Relaxed structures: Au2P2Se3S

In Au2P2Se3S, every S atom was replaced by O or Te. Each began in the structure of Au2P2Se3S, and the atoms and the lattice relaxed within its symmetry.

Au2P2Se3S (P1), relaxed in BEEF-vdW (VASP):
8
Lattice="-4.4681 3.7342 -0.006 -4.4681 -3.7338 0.0125 1.2508 -1.8808 6.1632" pbc="T T T"
Au -4.473 0 0.014
Au -4.47 3.726 -0.005
P -3.065 -1.868 0.683
P -3.078 1.865 0.706
Se -6.652 -1.846 2.637
Se -2.32 -1.874 2.664
Se -4.755 -3.754 5.152
S -4.768 -0.02 5.358

Au2P2Se3S (P1), relaxed in vdW-DF-cx (SIESTA):
8
Lattice="-4.3218 3.6838 -0.111 -4.3212 -3.6831 -0.1042 1.3627 -1.8471 5.6333" pbc="T T T"
Au -4.397 0.007 -0.078
Au -0.071 -0.014 0.014
P -3.028 -1.843 0.574
P -3.036 1.838 0.609
Se -6.25 -1.804 2.367
Se -2.023 -1.863 2.498
Se -4.457 -3.69 4.376
S -4.47 -0.011 4.566

Au2P2Se3O (Cm), relaxed in rVV10 (our DFT code):
{"group": "Cm", "cell": {"a": 9.022, "b": 7.269, "c": 6.406, "beta": 119.51}, "sites": [["Au", "4b", 0.226, 0.2481, 0.9796], ["O", "2a", 0.0224, 0.5, 0.9528], ["P", "2a", 0.4221, 0.5, 0.0913], ["P", "2a", 0.4276, 0, 0.1001], ["Se", "2a", 0.0752, 0.5, 0.4863], ["Se", "2a", 0.162, 0, 0.4227], ["Se", "2a", 0.4874, 0.5, 0.7759]]}

Au2P2Se3O (Cm), relaxed in HSE06+D3(BJ) (our DFT code):
{"group": "Cm", "cell": {"a": 8.846, "b": 6.928, "c": 6.187, "beta": 119.43}, "sites": [["Au", "4b", 0.2234, 0.248, 0.9822], ["O", "2a", 0.0199, 0.5, 0.9488], ["P", "2a", 0.425, 0.5, 0.0928], ["P", "2a", 0.427, 0, 0.1017], ["Se", "2a", 0.0789, 0.5, 0.4878], ["Se", "2a", 0.1668, 0, 0.4216], ["Se", "2a", 0.4845, 0.5, 0.7712]]}

Au2P2TeSe3 (P1), relaxed in rVV10 (our DFT code):
8
Lattice="-4.5748 3.8557 -0.0281 -4.5778 -3.8584 -0.0032 1.3128 -1.9473 5.8214" pbc="T T T"
Au -4.574 -0.014 0.002
Au -0.017 -0.005 0.058
P -3.229 -1.942 0.719
P -3.25 1.925 0.68
Se -6.917 -1.967 2.648
Se -2.118 -1.858 2.595
Te -4.8 -0.026 4.55
Se -4.827 -3.89 4.874

Au2P2TeSe3 (P1), relaxed in BEEF-vdW (VASP):
8
Lattice="-4.5806 3.8454 -0.0341 -4.5852 -3.8495 0.0126 1.3031 -1.9579 6.1272" pbc="T T T"
Au -4.553 -0.015 0.018
Au -4.564 -3.856 0.066
P -3.219 1.917 0.704
P -3.2 -1.933 0.753
Se -2.202 -1.87 2.65
Se -7.019 -1.949 2.704
Te -4.803 -0.05 4.902
Se -4.832 -3.9 5.237

Au2P2TeSe3 (P1), relaxed in HSE06+D3(BJ) (our DFT code):
8
Lattice="-4.3567 3.7461 -0.0918 -4.3592 -3.7491 -0.071 1.3374 -1.8895 5.6322" pbc="T T T"
Au -4.384 -0.021 -0.047
Au -0.049 0.005 0.07
P -3.113 1.873 0.615
P -3.085 -1.888 0.672
Se -6.51 -1.9 2.432
Se -1.948 -1.823 2.472
Te -4.474 -0.025 4.312
Se -4.508 -3.771 4.591

Au2P2TeSe3 (P1), relaxed in vdW-DF-cx (SIESTA):
8
Lattice="-4.4045 3.8092 -0.1292 -4.408 -3.8139 -0.1206 1.4092 -1.912 5.6637" pbc="T T T"
Au -4.45 -0.016 -0.054
Au -0.063 0.002 0.1
P -3.146 -1.922 0.646
P -3.163 1.905 0.601
Se -6.499 -1.947 2.395
Se -1.932 -1.843 2.482
Te -4.471 -0.009 4.219
Se -4.497 -3.827 4.495
